Trigonal Mn2Fe3Pd3 from first principles

This crystal was modelled from Mn2Fe3Co3 (R-3m; itself made from Fe by substitution) by replacing Co by Pd.

The DFT code relaxed the cell in PBEsol, with the DFT code's soft PAW datasets, plane waves to 420 eV, Gaussian smearing of 0.1 eV. A copy was also relaxed with the machine-learned potential PET-OMat-S and r2SCAN.

Computing times, on virtual CPUs of a shared AMD EPYC server
Method | k-points | One run
PBEsol | 16×16×16 | 1.8 min on 4 CPUs
r2SCAN | 16×16×16 | 2.9 min on 4 CPUs
PET-OMat-S | n/a | under 1 s on 1 CPU
One run is the wall time to compute the 8-atom cell from scratch, at fixed geometry with those k-points, plus any analysis of its bands, orbitals and charges, which differs between methods.

The formation energy's elemental references include antiferromagnetic fcc Mn. The density of states is a broadened average over interpolated bands, and can be 20% or more from the value at the Fermi level itself. Bulk Mn2Fe3Pd3 was computed with parallel spins. At its relaxed geometry under PBEsol, the lower of two antiparallel starts ends about 15 meV per magnetic atom lower, so the moment, gap and stability given are not the ground state's.

Formation energy (eV/atom): PBEsol gives 0.149, PET-OMat-S gives 0.054, r2SCAN gives −0.071
Spin moment per atom (μB): PBEsol gives 2.05, r2SCAN gives 2.21
Volume per atom (Å³): PBEsol gives 13.33, PET-OMat-S gives 13.81, r2SCAN gives 14.02
Bulk modulus (GPa): PET-OMat-S gives 120
Density of states at E_F (states/eV per atom): PBEsol gives 0.86, r2SCAN gives 0.52

It has no band gap in PBEsol, and the states at the Fermi level are mainly Fe d and Mn d.

At 0 K, PET-OMat-S finds no imaginary vibration at the zone centre. In PBEsol it is unstable against its elements.

The crystal is trigonal, R-3m (No. 166, hexagonal axes), with a = 2.703 Å, c = 50.547 Å. Its sites are Mn 6c (0, 0, 0.2515); Fe 6c (0, 0, 0.3753), 3b (0, 0, 1/2); Pd 6c (0, 0, 0.1247), 3a (0, 0, 0).